Crystal record: AgNiSiO4 (P212121)

The starting structure is that of NaAlSiO4 (P213), with Al replaced by Ni, and Na replaced by Ag.

Method
VASP relaxed the atoms and the lattice in PBE+U, with PBE PAW potentials (O, Si, Ni_pv, Ag), a 520 eV cutoff, Gaussian smearing of 0.05 eV, U = 6.2 eV on Ni d and 3×3×3 k-points along the computed cell's own vectors. r2SCAN was run once at that geometry, with no U, from the same starting spins. The spins are collinear and spin–orbit coupling is left out, so no moment has an orbital part. An atom's moment is the part within a sphere round it, so the atoms' moments needn't add up to the cell's. In a test, such moments on V to Ni lay typically 0.2 to 0.4 μB from measured ordered moments. In a test, a search of spin orders like the one below ended with antiparallel spins for three in four known antiferromagnets, and with parallel ones for seven in eight ferromagnets.

Computing times, on virtual CPUs of a shared server
Method | k-points | Work | Runs | Total CPU time
PBE+U (VASP) | 3×3×3 | 1 cell of 28 atoms, relaxed | 36 | 29 h
r2SCAN (VASP) | 3×3×3 | 1 cell of 28 atoms, fixed geometry | 1 | 60 min
A total includes any relaxation, mostly from another method's geometry, and further runs for band edges, spin states, other properties or references, whose cells and meshes can differ.

A machine-learned potential finds that the relaxed structure, once disturbed, distorts and gains about 66 meV per atom or more. The PBE+U formation energy is against the pure elements, each relaxed by the same method but with no U on Ni. It includes the fitted corrections of Wang et al. (2021) that the Materials Project uses: −0.687 eV for each O and −2.541 eV for each Ni. In a test on known compounds, such values lay typically 0.05 eV per atom from measured enthalpies, and over 0.18 in one case of ten. It doesn't show whether the crystal is stable against other compounds.

Structure
The crystal is orthorhombic (P212121). Its 28-atom cell in JSON:
{"lattice_angstrom": [[7.4715, 0.0, 0.0], [0.0, 7.3206, 0.0], [0.0, 0.0, 7.2824]], "species": ["O", "O", "O", "O", "O", "O", "O", "O", "O", "O", "O", "O", "O", "O", "O", "O", "Si", "Si", "Si", "Si", "Ni", "Ni", "Ni", "Ni", "Ag", "Ag", "Ag", "Ag"], "fractional": [[0.8395, 0.3821, 0.5016], [0.3395, 0.1179, 0.4984], [0.1605, 0.8821, 0.9984], [0.1908, 0.4981, 0.4496], [0.0204, 0.1634, 0.8106], [0.5204, 0.3366, 0.1894], [0.3092, 0.5019, 0.9496], [0.4796, 0.8366, 0.3106], [0.8092, 0.9981, 0.0504], [0.6908, 0.0019, 0.5504], [0.9796, 0.6634, 0.6894], [0.6605, 0.6179, 0.0016], [0.0714, 0.1863, 0.1847], [0.4286, 0.8137, 0.6847], [0.5714, 0.3137, 0.8153], [0.9286, 0.6863, 0.3153], [0.9785, 0.5538, 0.4911], [0.5215, 0.4462, 0.9911], [0.4785, 0.9462, 0.5089], [0.0215, 0.0538, 0.0089], [0.7159, 0.79, 0.201], [0.7841, 0.21, 0.701], [0.2159, 0.71, 0.799], [0.2841, 0.29, 0.299], [0.2887, 0.2661, 0.7498], [0.2113, 0.7339, 0.2498], [0.7887, 0.2339, 0.2502], [0.7113, 0.7661, 0.7502]]}

Spin moments in μB, in the same order of atoms:
PBE+U: −0.05 0.05 0.05 0.09 0.10 −0.10 0.09 0.10 −0.09 −0.09 −0.10 −0.05 −0.15 −0.15 0.15 0.15 0.00 0.00 0.00 0.00 1.83 1.83 −1.83 −1.83 0.38 0.38 −0.38 −0.38
r2SCAN: −0.01 0.01 0.01 0.04 0.13 −0.13 0.04 0.13 −0.04 −0.04 −0.13 −0.01 −0.18 −0.18 0.18 0.18 0.00 0.00 0.00 0.00 1.76 1.76 −1.76 −1.76 0.37 0.37 −0.37 −0.37

Results
Net spin moment of the 28-atom cell: PBE+U gives 0.00 μB, r2SCAN gives 0.00 μB
Formation energy: PBE+U gives −1.765 eV/atom
Volume: PBE+U gives 14.23 Å³ per atom

In PBE+U the state given has antiparallel spins that cancel, and a gap at the computed k-points. Its spins started with sizes of 1 μB on Ni. The crystal was first relaxed from a start with parallel spins, and two other patterns of signs were then tried at that geometry. The lower lay 10 meV per atom of Ni below the first state, so it was relaxed in its turn and is the one given. The first had parallel spins, with a net moment of 12.00 μB for this cell. An order that wasn't tried may lie lower. The relaxation kept the symmetry of the atoms and their starting spins. Any distortions of under 0.02 Å were then averaged out. The crystal started in the space group P213 and ended in P212121. That change may belong to this one state at 0 K, and need not be seen in a sample.